Relaxed structures: Ta4W

In Ta4W, every Ta atom was replaced by V, Zr or Nb. Each began in the structure of Ta4W, and the atoms and the lattice relaxed within its symmetry.

Ta4W (I4/m), relaxed in r2SCAN (our DFT code):
{"group": "I4/m", "cell": {"a": 7.35, "c": 3.255}, "sites": [["Ta", "8h", 0.0939, 0.7077, 0.5], ["W", "2a", 0, 0, 0]]}

Ta4W (I4/m), relaxed in PBEsol (our DFT code):
{"group": "I4/m", "cell": {"a": 7.299, "c": 3.233}, "sites": [["Ta", "8h", 0.095, 0.7065, 0.5], ["W", "2a", 0, 0, 0]]}

Ta4W (I4/m), relaxed in LDA (VASP):
{"group": "I4/m", "cell": {"a": 7.252, "c": 3.211}, "sites": [["Ta", "8h", 0.0956, 0.7059, 0.5], ["W", "2a", 0, 0, 0]]}

Ta4W (I4/m), relaxed in GAM (VASP):
{"group": "I4/m", "cell": {"a": 7.365, "c": 3.278}, "sites": [["Ta", "8h", 0.0949, 0.7072, 0.5], ["W", "2a", 0, 0, 0]]}

Ta4W (I4/m), relaxed in r2SCAN+SOC (our DFT code):
{"group": "I4/m", "cell": {"a": 7.351, "c": 3.255}, "sites": [["Ta", "8h", 0.0939, 0.7078, 0.5], ["W", "2a", 0, 0, 0]]}

Ta4W (I4/m), relaxed in HSE06 (our DFT code):
{"group": "I4/m", "cell": {"a": 7.368, "c": 3.249}, "sites": [["Ta", "8h", 0.0923, 0.7094, 0.5], ["W", "2a", 0, 0, 0]]}

Ta4W (I4/m), relaxed in WC (SIESTA):
{"group": "I4/m", "cell": {"a": 7.306, "c": 3.238}, "sites": [["Ta", "8h", 0.0953, 0.7061, 0.5], ["W", "2a", 0, 0, 0]]}

V4W (I4/m), relaxed in GAM (VASP):
{"group": "I4/m", "cell": {"a": 6.78, "c": 3.045}, "sites": [["V", "8h", 0.1004, 0.6972, 0.5], ["W", "2a", 0, 0, 0]]}

V4W (I4/m), relaxed in r2SCAN+SOC (our DFT code):
{"group": "I4/m", "cell": {"a": 6.747, "c": 3.025}, "sites": [["V", "8h", 0.0979, 0.6981, 0.5], ["W", "2a", 0, 0, 0]]}

V4W (I4/m), relaxed in HSE06 (our DFT code):
{"group": "I4/m", "cell": {"a": 6.716, "c": 3.015}, "sites": [["V", "8h", 0.0958, 0.6966, 0.5], ["W", "2a", 0, 0, 0]]}

V4W (I4/m), relaxed in WC (SIESTA):
{"group": "I4/m", "cell": {"a": 6.72, "c": 3.017}, "sites": [["V", "8h", 0.0985, 0.6976, 0.5], ["W", "2a", 0, 0, 0]]}

Zr4W (I4/m), relaxed in PBEsol (our DFT code):
{"group": "I4/m", "cell": {"a": 7.808, "c": 3.394}, "sites": [["W", "2a", 0, 0, 0], ["Zr", "8h", 0.0899, 0.7236, 0.5]]}

Zr4W (I4/m), relaxed in LDA (VASP):
{"group": "I4/m", "cell": {"a": 7.737, "c": 3.365}, "sites": [["W", "2a", 0, 0, 0], ["Zr", "8h", 0.09, 0.7226, 0.5]]}

Zr4W (I4/m), relaxed in GAM (VASP):
{"group": "I4/m", "cell": {"a": 7.917, "c": 3.47}, "sites": [["W", "2a", 0, 0, 0], ["Zr", "8h", 0.0913, 0.7228, 0.5]]}

Zr4W (I4/m), relaxed in r2SCAN+SOC (our DFT code):
{"group": "I4/m", "cell": {"a": 7.928, "c": 3.442}, "sites": [["W", "2a", 0, 0, 0], ["Zr", "8h", 0.0896, 0.7265, 0.5]]}

Zr4W (I4/m), relaxed in HSE06 (our DFT code):
{"group": "I4/m", "cell": {"a": 7.968, "c": 3.429}, "sites": [["W", "2a", 0, 0, 0], ["Zr", "8h", 0.0897, 0.7301, 0.5]]}

Zr4W (I4/m), relaxed in WC (SIESTA):
{"group": "I4/m", "cell": {"a": 7.815, "c": 3.406}, "sites": [["W", "2a", 0, 0, 0], ["Zr", "8h", 0.09, 0.723, 0.5]]}

Nb4W (I4/m), relaxed in GAM (VASP):
{"group": "I4/m", "cell": {"a": 7.362, "c": 3.27}, "sites": [["Nb", "8h", 0.0983, 0.7045, 0.5], ["W", "2a", 0, 0, 0]]}

Nb4W (I4/m), relaxed in r2SCAN+SOC (our DFT code):
{"group": "I4/m", "cell": {"a": 7.338, "c": 3.253}, "sites": [["Nb", "8h", 0.0981, 0.7049, 0.5], ["W", "2a", 0, 0, 0]]}

Nb4W (I4/m), relaxed in HSE06 (our DFT code):
{"group": "I4/m", "cell": {"a": 7.319, "c": 3.239}, "sites": [["Nb", "8h", 0.0969, 0.7055, 0.5], ["W", "2a", 0, 0, 0]]}

Nb4W (I4/m), relaxed in WC (SIESTA):
{"group": "I4/m", "cell": {"a": 7.291, "c": 3.242}, "sites": [["Nb", "8h", 0.0986, 0.7043, 0.5], ["W", "2a", 0, 0, 0]]}

Zr4W (I4/m), held on the lattice of Ta4W, relaxed in r2SCAN (our DFT code):
{"group": "I4/m", "cell": {"a": 7.35, "c": 3.255}, "sites": [["W", "2a", 0, 0, 0], ["Zr", "8h", 0.0913, 0.7148, 0.5]]}

Zr4W (I4/m), held on the lattice of Ta4W, relaxed in PBEsol (our DFT code):
{"group": "I4/m", "cell": {"a": 7.299, "c": 3.233}, "sites": [["W", "2a", 0, 0, 0], ["Zr", "8h", 0.0919, 0.7131, 0.5]]}

Zr4W (I4/m), held on the lattice of Ta4W, relaxed in GAM (VASP):
{"group": "I4/m", "cell": {"a": 7.365, "c": 3.278}, "sites": [["W", "2a", 0, 0, 0], ["Zr", "8h", 0.0935, 0.714, 0.5]]}

Zr4W (I4/m), held on the lattice of Ta4W, relaxed in r2SCAN+SOC (our DFT code):
{"group": "I4/m", "cell": {"a": 7.351, "c": 3.255}, "sites": [["W", "2a", 0, 0, 0], ["Zr", "8h", 0.0915, 0.7146, 0.5]]}

Zr4W (I4/m), held on the lattice of Ta4W, relaxed in HSE06 (our DFT code):
{"group": "I4/m", "cell": {"a": 7.368, "c": 3.249}, "sites": [["W", "2a", 0, 0, 0], ["Zr", "8h", 0.091, 0.717, 0.5]]}

Zr4W (I4/m), held on the lattice of Ta4W, relaxed in WC (SIESTA):
{"group": "I4/m", "cell": {"a": 7.306, "c": 3.238}, "sites": [["W", "2a", 0, 0, 0], ["Zr", "8h", 0.0921, 0.7127, 0.5]]}
